Crystal record: ZrTi3Mo4Ge4 (Pm)

This crystal was modelled from ZrMoGe (Pnma) by replacing 75% of the Zr by Ti in an ordered pattern.

How was it computed?
We optimised the atoms and lattice with plane-wave r2SCAN in VASP, keeping the symmetry. For comparison we relaxed it with PBEsol (Quantum ESPRESSO) and the machine-learned potential PET-OMat-S.

Computing times, on virtual CPUs of a shared Intel Xeon server
Method | k-points | One run
r2SCAN (VASP) | 5×9×4 | not given
r2SCAN (GPAW) | 5×9×4 | 6 min on 8 CPUs
PBEsol (Quantum ESPRESSO) | 5×9×4 | not given
mBEEF (VASP) | 5×9×4 | not given
PET-OMat-S | n/a | under 1 s on 1 CPU
One run is the wall time to compute the 12-atom cell from scratch, at fixed geometry with those k-points, plus any analysis of its bands, orbitals and charges, which differs between methods.

The density of states is a broadened average over interpolated bands, and can be 20% or more from the value at the Fermi level itself.

Where are the atoms?
data_ZrTi3Mo4Ge4
_symmetry_space_group_name_H-M 'Pm'
_symmetry_Int_Tables_number 6
_cell_length_a 6.865
_cell_length_b 3.443
_cell_length_c 8.247
_cell_angle_alpha 90
_cell_angle_beta 90.11
_cell_angle_gamma 90
loop_
_atom_site_label
_atom_site_fract_x
_atom_site_fract_y
_atom_site_fract_z
Ge1 0.7557 0 0.3583
Ge2 0.2542 0.5 0.6432
Ge3 0.7572 0.5 0.8607
Ge4 0.2352 0 0.1346
Ti1 0.5537 0 0.6699
Zr1 0.4495 0.5 0.3336
Ti2 0.9462 0.5 0.1647
Ti3 0.0517 0 0.8324
Mo1 0.632 0 0.0608
Mo2 0.3687 0.5 0.9368
Mo3 0.8674 0.5 0.565
Mo4 0.1284 0 0.4399

What does the calculation predict?
Property | Method and value
Formation energy (eV/atom) | r2SCAN gives −0.540, PBEsol gives −0.548, PET-OMat-S gives −0.493
Volume per atom (Å³) | r2SCAN gives 16.25, PBEsol gives 15.90, PET-OMat-S gives 16.41
Bulk modulus (GPa) | PET-OMat-S gives 168
Density of states within 0.4 eV of E_F (states/eV per atom) | r2SCAN gives 0.49, PBEsol gives 0.54

It has no band gap in r2SCAN, and the states at the Fermi level are mainly Mo d and Ti d.

What is known of its stability?
At 0 K, PET-OMat-S finds no imaginary vibration in a supercell of 24 atoms. Its r2SCAN energy of mixing from ZrMoGe and TiMoGe in the Pnma structure is +10 meV/atom.